Relaxed structures: KIF4

In KIF4, one I atom in 4 was replaced by S, Se or Te. All runs used one cell of 24 atoms, in which the atoms and the lattice relaxed.

KIF4 (Fmmm), relaxed in r2SCAN (VASP) (doubtful):
{"group": "Fmmm", "cell": {"a": 8.92, "b": 8.921, "c": 11.347}, "sites": [["F", "16m", 0, 0.1598, 0.3715], ["F", "16n", 0.1598, 0, 0.1285], ["I", "4a", 0, 0, 0], ["I", "4b", 0, 0, 0.5], ["K", "8f", 0.25, 0.25, 0.25]]}

KIF4 (Fmmm), relaxed in PBEsol (GPAW):
{"group": "Fmmm", "cell": {"a": 8.925, "b": 8.929, "c": 11.521}, "sites": [["F", "16m", 0, 0.1618, 0.1275], ["F", "16n", 0.1618, 0, 0.3724], ["I", "4a", 0, 0, 0], ["I", "4b", 0, 0, 0.5], ["K", "8f", 0.25, 0.25, 0.25]]}

KIF4 (started in Fmmm), relaxed in LDA (SIESTA):
{"group": "I4/mcm", "cell": {"a": 6.068, "c": 11.176}, "sites": [["F", "16l", 0.1687, 0.3313, 0.3678], ["I", "4d", 0, 0.5, 0], ["K", "4a", 0, 0, 0.25]]}

S substituting for I in KIF4 (Fmmm), 1 in 4, spin-polarized, relaxed in r2SCAN (VASP):
{"group": "Amm2", "cell": {"a": 8.854, "b": 11.154, "c": 8.894}, "sites": [["F", "4d", 0, 0.1272, 0.0865], ["F", "4d", 0, 0.1311, 0.4092], ["F", "4e", 0.5, 0.1299, 0.9094], ["F", "4e", 0.5, 0.1314, 0.5889], ["F", "8f", 0.1404, 0.1123, 0.7566], ["F", "8f", 0.3391, 0.1307, 0.2508], ["I", "2a", 0, 0, 0.2494], ["I", "2b", 0.5, 0, 0.2508], ["I", "2b", 0.5, 0, 0.7486], ["K", "8f", 0.2453, 0.2488, 0.0002], ["S", "2a", 0, 0, 0.7287]]}

S substituting for I in KIF4 (Fmmm), 1 in 4, spin-polarized, relaxed in PBEsol (GPAW):
{"group": "Amm2", "cell": {"a": 8.846, "b": 11.317, "c": 8.942}, "sites": [["F", "4d", 0, 0.1275, 0.0882], ["F", "4d", 0, 0.1295, 0.4131], ["F", "4e", 0.5, 0.1291, 0.9102], ["F", "4e", 0.5, 0.1301, 0.5867], ["F", "8f", 0.142, 0.1116, 0.7552], ["F", "8f", 0.337, 0.13, 0.2501], ["I", "2a", 0, 0, 0.2513], ["I", "2b", 0.5, 0, 0.2502], ["I", "2b", 0.5, 0, 0.748], ["K", "8f", 0.2453, 0.2483, 0.9993], ["S", "2a", 0, 0, 0.7316]]}

S substituting for I in KIF4 (Fmmm), 1 in 4, spin-polarized, relaxed in LDA (SIESTA):
{"group": "Amm2", "cell": {"a": 8.565, "b": 10.969, "c": 8.521}, "sites": [["F", "4d", 0, 0.1306, 0.0768], ["F", "4d", 0, 0.1327, 0.4221], ["F", "4e", 0.5, 0.1346, 0.9194], ["F", "4e", 0.5, 0.1355, 0.5807], ["F", "8f", 0.1485, 0.1168, 0.7522], ["F", "8f", 0.3306, 0.1343, 0.2511], ["I", "2a", 0, 0, 0.2501], ["I", "2b", 0.5, 0, 0.2511], ["I", "2b", 0.5, 0, 0.7496], ["K", "8f", 0.2453, 0.249, 0.0007], ["S", "2a", 0, 0, 0.7315]]}

Se substituting for I in KIF4 (Fmmm), 1 in 4, spin-polarized, relaxed in r2SCAN (VASP):
{"group": "Cmmm", "cell": {"a": 8.769, "b": 11.34, "c": 8.894}, "sites": [["F", "8n", 0, 0.1283, 0.1606], ["F", "8n", 0, 0.3796, 0.3488], ["F", "8p", 0.1615, 0.3706, 0], ["F", "8q", 0.1657, 0.1259, 0.5], ["I", "2a", 0, 0, 0], ["I", "2b", 0, 0.5, 0], ["I", "2d", 0, 0, 0.5], ["K", "8m", 0.25, 0.25, 0.2521], ["Se", "2c", 0, 0.5, 0.5]]}

Se substituting for I in KIF4 (Fmmm), 1 in 4, spin-polarized, relaxed in PBEsol (GPAW):
{"group": "Cmmm", "cell": {"a": 8.818, "b": 11.466, "c": 8.89}, "sites": [["F", "8n", 0, 0.1279, 0.1627], ["F", "8n", 0, 0.381, 0.3483], ["F", "8p", 0.1631, 0.3714, 0], ["F", "8q", 0.1663, 0.1259, 0.5], ["I", "2a", 0, 0, 0], ["I", "2b", 0, 0.5, 0], ["I", "2d", 0, 0, 0.5], ["K", "8m", 0.25, 0.25, 0.2522], ["Se", "2c", 0, 0.5, 0.5]]}

Se substituting for I in KIF4 (Fmmm), 1 in 4, spin-polarized, relaxed in LDA (SIESTA):
{"group": "Cmmm", "cell": {"a": 8.417, "b": 11.166, "c": 8.566}, "sites": [["F", "8n", 0, 0.1316, 0.1699], ["F", "8n", 0, 0.3758, 0.3402], ["F", "8p", 0.1704, 0.3664, 0], ["F", "8q", 0.1772, 0.128, 0.5], ["I", "2a", 0, 0, 0], ["I", "2b", 0, 0.5, 0], ["I", "2d", 0, 0, 0.5], ["K", "8m", 0.25, 0.25, 0.2524], ["Se", "2c", 0, 0.5, 0.5]]}

Te substituting for I in KIF4 (Fmmm), 1 in 4, spin-polarized, relaxed in r2SCAN (VASP) (doubtful):
{"group": "Cmmm", "cell": {"a": 8.762, "b": 11.48, "c": 8.94}, "sites": [["F", "8n", 0, 0.1266, 0.16], ["F", "8n", 0, 0.3719, 0.3393], ["F", "8p", 0.1615, 0.3721, 0], ["F", "8q", 0.1653, 0.1252, 0.5], ["I", "2a", 0, 0, 0], ["I", "2b", 0, 0.5, 0], ["I", "2d", 0, 0, 0.5], ["K", "8m", 0.25, 0.25, 0.2484], ["Te", "2c", 0, 0.5, 0.5]]}

Te substituting for I in KIF4 (Fmmm), 1 in 4, spin-polarized, relaxed in PBEsol (GPAW):
{"group": "Cmmm", "cell": {"a": 8.781, "b": 11.604, "c": 8.947}, "sites": [["F", "8n", 0, 0.1263, 0.162], ["F", "8n", 0, 0.374, 0.3393], ["F", "8p", 0.1635, 0.3726, 0], ["F", "8q", 0.1666, 0.1251, 0.5], ["I", "2a", 0, 0, 0], ["I", "2b", 0, 0.5, 0], ["I", "2d", 0, 0, 0.5], ["K", "8m", 0.25, 0.25, 0.2488], ["Te", "2c", 0, 0.5, 0.5]]}

Te substituting for I in KIF4 (Fmmm), 1 in 4, spin-polarized, relaxed in LDA (SIESTA):
{"group": "Cmmm", "cell": {"a": 8.414, "b": 11.343, "c": 8.57}, "sites": [["F", "8n", 0, 0.1296, 0.1699], ["F", "8n", 0, 0.3684, 0.3299], ["F", "8p", 0.1707, 0.3686, 0], ["F", "8q", 0.1762, 0.1275, 0.5], ["I", "2a", 0, 0, 0], ["I", "2b", 0, 0.5, 0], ["I", "2d", 0, 0, 0.5], ["K", "8m", 0.25, 0.25, 0.2489], ["Te", "2c", 0, 0.5, 0.5]]}
